Relaxed structures: V4FeGe3

Films of V4FeGe3 were cut with (100) or (101) faces. Each has the bulk's composition, and bare surfaces. Indices refer to the conventional cell of the ordered crystal (I4/mcm). The in-plane lattice was held at the bulk's, and all atoms relaxed.

V4FeGe3 (I4/mcm), spin-polarized, relaxed in PBEsol:
{"group": "I4/mcm", "cell": {"a": 9.385, "c": 4.746}, "sites": [["Fe", "4b", 0, 0.5, 0.25], ["Ge", "4a", 0, 0, 0.25], ["Ge", "8h", 0.1598, 0.3402, 0.5], ["V", "16k", 0.0806, 0.2264, 0]]}

V4FeGe3 (I4/mcm), spin-polarized, relaxed in r2SCAN+rVV10:
{"group": "I4/mcm", "cell": {"a": 9.466, "c": 4.76}, "sites": [["Fe", "4b", 0, 0.5, 0.25], ["Ge", "4a", 0, 0, 0.25], ["Ge", "8h", 0.1622, 0.3378, 0.5], ["V", "16k", 0.0787, 0.2258, 0]]}

The (100) surface of V4FeGe3 (I4/mcm), 9.4 Å film, spin-polarized, relaxed in r2SCAN (doubtful):
32
Lattice="9.4886 0 0 0 4.7741 0 0 0 21.9415" pbc="T T F"
V 5.507 0.001 6.532
V 3.982 2.388 6.532
Ge 7.973 0.001 7.005
Ge 1.516 2.388 7.005
V 2.65 0.001 7.736
V 6.839 2.388 7.736
Fe 0 1.194 8.538
Fe 0 3.581 8.538
Ge 4.744 1.194 8.645
Ge 4.744 3.581 8.645
V 6.9 0.001 9.399
V 2.589 2.388 9.399
Ge 1.528 0.001 10.084
Ge 7.961 2.388 10.084
V 3.977 0.001 10.755
V 5.511 2.388 10.755
V 8.722 0.001 11.186
V 0.767 2.388 11.186
Ge 6.272 0.001 11.857
Ge 3.216 2.388 11.857
V 2.156 0.001 12.542
V 7.333 2.388 12.542
Ge 0 1.194 13.297
Ge 0 3.581 13.297
Fe 4.744 1.194 13.404
Fe 4.744 3.581 13.404
V 7.394 0.001 14.205
V 2.095 2.388 14.205
Ge 3.228 0.001 14.936
Ge 6.26 2.388 14.936
V 0.763 0.001 15.409
V 8.726 2.388 15.409

The (100) surface of V4FeGe3 (I4/mcm), 9.4 Å film, spin-polarized, relaxed in PBEsol:
32
Lattice="9.3852 0 0 0 4.746 0 0 0 21.9415" pbc="T T F"
V 5.379 0.001 6.661
V 4.006 2.374 6.661
Ge 7.856 0.001 7.061
Ge 1.529 2.374 7.061
V 2.6 0.001 7.808
V 6.785 2.374 7.808
Fe 0 1.187 8.572
Fe 0 3.56 8.572
Ge 4.693 1.187 8.707
Ge 4.693 3.56 8.707
V 6.835 0.001 9.409
V 2.55 2.374 9.409
Ge 1.499 0.001 10.074
Ge 7.886 2.374 10.074
V 3.916 0.001 10.794
V 5.469 2.374 10.794
V 8.609 0.001 11.148
V 0.776 2.374 11.148
Ge 6.192 0.001 11.868
Ge 3.193 2.374 11.868
V 2.142 0.001 12.533
V 7.243 2.374 12.533
Ge 0 1.187 13.234
Ge 0 3.56 13.234
Fe 4.693 1.187 13.37
Fe 4.693 3.56 13.37
V 7.292 0.001 14.133
V 2.093 2.374 14.133
Ge 3.163 0.001 14.88
Ge 6.222 2.374 14.88
V 0.686 0.001 15.28
V 8.699 2.374 15.28

The (100) surface of V4FeGe3 (I4/mcm), 9.4 Å film, spin-polarized, relaxed in r2SCAN+rVV10 (doubtful):
32
Lattice="9.466 0 0 0 4.76 0 0 0 21.9415" pbc="T T F"
V 5.492 0.001 6.54
V 3.974 2.381 6.54
Ge 7.958 0.001 7.014
Ge 1.508 2.381 7.014
V 2.64 0.001 7.744
V 6.826 2.381 7.744
Fe 0 1.191 8.55
Fe 0 3.571 8.55
Ge 4.733 1.191 8.65
Ge 4.733 3.571 8.65
V 6.884 0.001 9.401
V 2.582 2.381 9.401
Ge 1.527 0.001 10.088
Ge 7.939 2.381 10.088
V 3.969 0.001 10.758
V 5.497 2.381 10.758
V 8.702 0.001 11.184
V 0.764 2.381 11.184
Ge 6.26 0.001 11.854
Ge 3.206 2.381 11.854
V 2.151 0.001 12.54
V 7.315 2.381 12.54
Ge 0 1.191 13.291
Ge 0 3.571 13.291
Fe 4.733 1.191 13.392
Fe 4.733 3.571 13.392
V 7.373 0.001 14.198
V 2.093 2.381 14.198
Ge 3.225 0.001 14.927
Ge 6.241 2.381 14.927
V 0.759 0.001 15.401
V 8.707 2.381 15.401

The (101) surface of V4FeGe3 (I4/mcm), 8.5 Å film, spin-polarized, relaxed in r2SCAN (doubtful):
32
Lattice="7.1214 0.0034 0 -0.8034 7.0759 0 0 0 20.7891" pbc="T T F"
Ge 6.699 0.389 6.803
Ge 3.05 1.549 6.892
V 5.307 5.049 6.946
Fe 2.923 3.991 7.149
Ge 0.361 3.908 7.275
V 1.027 6.347 7.296
V 5.266 2.539 7.517
V 3.555 6.694 7.946
V 1.047 1.807 8.511
V 6.424 5.991 9.096
Fe 1.838 4.626 9.221
Ge 4.275 4.579 9.18
Ge 5.908 0.988 9.304
V 3.602 2.155 9.458
V 6.447 3.428 9.831
Ge 1.544 7.043 9.789
Ge 1.547 2.917 11
V 3.764 6.535 10.959
V 0.291 0.729 11.331
Ge 5.107 1.899 11.485
Fe 1.253 5.334 11.568
Ge 5.937 5.384 11.609
V 3.787 3.972 11.693
V 2.847 1.077 12.278
V 6.656 3.269 12.843
V 5.749 0.349 13.272
V 2.063 3.613 13.493
Ge 2.729 6.052 13.514
Fe 0.167 5.969 13.64
V 4.904 4.914 13.843
Ge 0.844 1.335 13.897
Ge 4.316 2.499 13.986

The (101) surface of V4FeGe3 (I4/mcm), 8.5 Å film, spin-polarized, relaxed in PBEsol:
32
Lattice="7.0478 -0.0002 0 -0.7987 7.0024 0 0 0 20.7891" pbc="T T F"
Ge 6.623 0.373 6.832
Ge 3.003 1.517 6.906
V 5.176 4.968 7.008
Ge 0.374 3.865 7.303
Fe 2.945 3.893 7.303
V 1.02 6.27 7.342
V 5.192 2.496 7.569
V 3.514 6.595 7.992
V 1.036 1.785 8.544
V -0.667 5.905 9.06
Fe 1.809 4.578 9.231
Ge 5.854 0.946 9.322
Ge 4.215 4.537 9.267
V 3.56 2.114 9.446
V 6.385 3.358 9.821
Ge 1.521 6.946 9.811
Ge 1.532 2.908 10.978
V 3.716 6.496 10.968
V 0.292 0.738 11.343
Ge 5.046 1.906 11.467
Ge 5.886 5.317 11.522
Fe 1.244 5.276 11.558
V 3.72 3.95 11.729
V 2.816 1.066 12.245
V 6.587 3.259 12.797
V 5.708 0.356 13.22
V 2.033 3.584 13.447
Fe 0.109 5.962 13.486
Ge 2.68 5.989 13.486
V 4.925 4.886 13.781
Ge 0.849 1.335 13.883
Ge 4.276 2.479 13.957

The (101) surface of V4FeGe3 (I4/mcm), 8.5 Å film, spin-polarized, relaxed in r2SCAN+rVV10 (doubtful):
32
Lattice="7.104 0.0038 0 -0.8011 7.0587 0 0 0 20.7891" pbc="T T F"
Ge 6.682 0.394 6.81
Ge 3.041 1.547 6.898
V 5.289 5.039 6.951
Fe 2.918 3.986 7.16
Ge 0.362 3.897 7.283
V 1.027 6.332 7.301
V 5.251 2.536 7.528
V 3.547 6.678 7.954
V 1.045 1.805 8.521
V 6.413 5.975 9.096
Fe 1.834 4.613 9.228
Ge 4.266 4.57 9.189
Ge 5.894 0.984 9.308
V 3.593 2.151 9.461
V 6.433 3.419 9.833
Ge 1.54 7.026 9.789
Ge 1.543 2.91 11
V 3.754 6.521 10.956
V 0.291 0.727 11.328
Ge 5.095 1.897 11.481
Fe 1.249 5.322 11.561
Ge 5.921 5.369 11.6
V 3.775 3.965 11.693
V 2.839 1.072 12.268
V 6.64 3.262 12.835
V 5.737 0.345 13.261
V 2.057 3.604 13.488
Ge 2.721 6.038 13.506
Fe 0.165 5.95 13.629
V 4.898 4.901 13.838
Ge 0.843 1.33 13.891
Ge 4.306 2.487 13.979
